Relaxed structures: TiNbMo

In TiNbMo, one Mo atom in 9 was replaced by Mn, Ta or W. All runs used one cell of 27 atoms, in which the atoms and the lattice relaxed.

TiNbMo (P3m1), relaxed in r2SCAN+rVV10:
{"group": "P3m1", "cell": {"a": 4.485, "c": 2.849}, "sites": [["Mo", "1c", "2/3", "1/3", 0.3249], ["Nb", "1b", "1/3", "2/3", 0.6097], ["Ti", "1a", 0, 0, 0.0038]]}

Mn substituting for Mo in TiNbMo (P3m1), 1 in 9, relaxed in r2SCAN:
{"group": "R3m", "cell": {"a": 13.377, "c": 8.621}, "sites": [["Mn", "3a", 0, 0, 0.6634], ["Mo", "3a", 0, 0, 0.3324], ["Mo", "3a", 0, 0, 0.9933], ["Mo", "18c", 0.0008, 0.334, 0.3305], ["Nb", "9b", 0.2171, 0.1085, 0.7575], ["Nb", "9b", 0.2213, 0.1106, 0.4262], ["Nb", "9b", 0.2218, 0.1109, 0.0922], ["Ti", "9b", 0.1088, 0.2176, 0.5576], ["Ti", "9b", 0.1109, 0.5555, 0.8906], ["Ti", "9b", 0.1109, 0.2219, 0.89]]}

Mn substituting for Mo in TiNbMo (P3m1), 1 in 9, relaxed in PBEsol:
{"group": "R3m", "cell": {"a": 13.312, "c": 8.457}, "sites": [["Mn", "3a", 0, 0, 0.6637], ["Mo", "3a", 0, 0, 0.3323], ["Mo", "3a", 0, 0, 0.9928], ["Mo", "18c", 0.0006, 0.3339, 0.3303], ["Nb", "9b", 0.2177, 0.1088, 0.7591], ["Nb", "9b", 0.2211, 0.1105, 0.4279], ["Nb", "9b", 0.2218, 0.1109, 0.0937], ["Ti", "9b", 0.1089, 0.2177, 0.5565], ["Ti", "9b", 0.1107, 0.2214, 0.8884], ["Ti", "9b", 0.111, 0.5555, 0.8892]]}

Mn substituting for Mo in TiNbMo (P3m1), 1 in 9, relaxed in r2SCAN+rVV10:
{"group": "R3m", "cell": {"a": 13.355, "c": 8.58}, "sites": [["Mn", "3a", 0, 0, 0.6634], ["Mo", "3a", 0, 0, 0.3327], ["Mo", "3a", 0, 0, 0.9933], ["Mo", "18c", 0.0007, 0.334, 0.3306], ["Nb", "9b", 0.2171, 0.1085, 0.7578], ["Nb", "9b", 0.2213, 0.1106, 0.4265], ["Nb", "9b", 0.2218, 0.1109, 0.0925], ["Ti", "9b", 0.1088, 0.2176, 0.5573], ["Ti", "9b", 0.1109, 0.5554, 0.8903], ["Ti", "9b", 0.1109, 0.2218, 0.8897]]}

Ta substituting for Mo in TiNbMo (P3m1), 1 in 9, relaxed in r2SCAN:
{"group": "R3m", "cell": {"a": 13.547, "c": 8.556}, "sites": [["Mo", "3a", 0, 0, 0.3288], ["Mo", "3a", 0, 0, 0.9997], ["Mo", "18c", 0.0012, 0.3334, 0.9972], ["Nb", "9b", 0.22, 0.44, 0.4252], ["Nb", "9b", 0.2218, 0.1109, 0.4256], ["Nb", "9b", 0.2219, 0.4437, 0.7586], ["Ta", "3a", 0, 0, 0.668], ["Ti", "9b", 0.106, 0.553, 0.2237], ["Ti", "9b", 0.1103, 0.2206, 0.889], ["Ti", "9b", 0.111, 0.222, 0.2228]]}

Ta substituting for Mo in TiNbMo (P3m1), 1 in 9, relaxed in PBEsol:
{"group": "R3m", "cell": {"a": 13.463, "c": 8.413}, "sites": [["Mo", "3a", 0, 0, 0.0001], ["Mo", "3a", 0, 0, 0.3287], ["Mo", "18c", 0.001, 0.3334, 0.9972], ["Nb", "9b", 0.2203, 0.4406, 0.427], ["Nb", "9b", 0.2218, 0.4436, 0.7601], ["Nb", "9b", 0.222, 0.111, 0.427], ["Ta", "3a", 0, 0, 0.6674], ["Ti", "9b", 0.1065, 0.5533, 0.2219], ["Ti", "9b", 0.1106, 0.2212, 0.8879], ["Ti", "9b", 0.1111, 0.2221, 0.2213]]}

Ta substituting for Mo in TiNbMo (P3m1), 1 in 9, relaxed in r2SCAN+rVV10:
{"group": "R3m", "cell": {"a": 13.519, "c": 8.522}, "sites": [["Mo", "3a", 0, 0, 0.3288], ["Mo", "3a", 0, 0, 0.9999], ["Mo", "18c", 0.0011, 0.3334, 0.9973], ["Nb", "9b", 0.2201, 0.4401, 0.4255], ["Nb", "9b", 0.2218, 0.1109, 0.4259], ["Nb", "9b", 0.2219, 0.4437, 0.7589], ["Ta", "3a", 0, 0, 0.6678], ["Ti", "9b", 0.1061, 0.5531, 0.2235], ["Ti", "9b", 0.1103, 0.2207, 0.8887], ["Ti", "9b", 0.111, 0.2221, 0.2225]]}

W substituting for Mo in TiNbMo (P3m1), 1 in 9, relaxed in r2SCAN:
{"group": "R3m", "cell": {"a": 13.499, "c": 8.564}, "sites": [["Mo", "3a", 0, 0, 0.3317], ["Mo", "3a", 0, 0, 0.9956], ["Mo", "18c", 0.0001, 0.3339, 0.6639], ["Nb", "9b", 0.2217, 0.4434, 0.4252], ["Nb", "9b", 0.2217, 0.1109, 0.4261], ["Nb", "9b", 0.2222, 0.4443, 0.7587], ["Ti", "9b", 0.11, 0.555, 0.2238], ["Ti", "9b", 0.1107, 0.2214, 0.8894], ["Ti", "9b", 0.1111, 0.2222, 0.2232], ["W", "3a", 0, 0, 0.6651]]}

W substituting for Mo in TiNbMo (P3m1), 1 in 9, relaxed in PBEsol:
{"group": "R3m", "cell": {"a": 13.422, "c": 8.416}, "sites": [["Mo", "3a", 0, 0, 0.3312], ["Mo", "3a", 0, 0, 0.9958], ["Mo", "18c", 0, 0.3339, 0.6638], ["Nb", "9b", 0.2218, 0.4435, 0.4268], ["Nb", "9b", 0.2218, 0.1109, 0.4275], ["Nb", "9b", 0.2221, 0.4443, 0.7602], ["Ti", "9b", 0.1101, 0.5551, 0.2224], ["Ti", "9b", 0.1107, 0.2215, 0.8882], ["Ti", "9b", 0.1111, 0.5556, 0.8885], ["W", "3a", 0, 0, 0.6647]]}

W substituting for Mo in TiNbMo (P3m1), 1 in 9, relaxed in r2SCAN+rVV10:
{"group": "R3m", "cell": {"a": 13.472, "c": 8.529}, "sites": [["Mo", "3a", 0, 0, 0.3317], ["Mo", "3a", 0, 0, 0.9958], ["Mo", "18c", 0, 0.3339, 0.6639], ["Nb", "9b", 0.2217, 0.4434, 0.4255], ["Nb", "9b", 0.2217, 0.1109, 0.4263], ["Nb", "9b", 0.2222, 0.4443, 0.7589], ["Ti", "9b", 0.11, 0.555, 0.2235], ["Ti", "9b", 0.1107, 0.2214, 0.8891], ["Ti", "9b", 0.1111, 0.2222, 0.2229], ["W", "3a", 0, 0, 0.6651]]}
